Computed properties of SnNb2S6 (C2/m)

The starting structure is that of Ta2PdS6 (C2/m), with Pd replaced by Sn and Ta replaced by Nb.

Method
The geometry is from PBE+D3(BJ) (VASP, 450 eV cutoff) under symmetry constraints.

Computing times, on virtual CPUs of a shared server
Method | k-points | One run
PBE+D3(BJ) (VASP) | 11×11×11 | 5.3 min on 16 CPUs
One run is the wall time to compute the 9-atom cell from scratch, at fixed geometry with those k-points, plus any analysis of its bands, orbitals and charges, which differs between methods.

The density of states is a broadened average over interpolated bands, and can be 20% or more from the value at the Fermi level itself. The formation energy's elemental references include the S8 molecule. The k-mesh alone can make changes of about 3% in the density of states, so its trend here is hardly resolved.

Structure
The crystal is monoclinic (C2/m). Its primitive cell in extended XYZ format, in Å:
9
Lattice="0 -3.203 0 -5.645 1.6015 -0.3869 -1.9452 1.6015 -9.8812" pbc="T T T"
S -5.369 0 -5.639
S -4.958 1.601 -3.017
S -2.632 -1.601 -7.251
S -2.221 0 -4.629
S -5.323 0 -8.722
S -2.267 0 -1.546
Nb -6.423 1.601 -7.198
Nb -1.168 -1.601 -3.07
Sn 0 0 0

Properties
Property | PBE+D3(BJ)
Formation energy (eV/atom) | −0.857
Volume per atom (Å³) | 19.58
Density of states at E_F (states/eV per atom) | 0.23

It has no band gap in PBE+D3(BJ), and the states at the Fermi level are mainly S p and Nb d.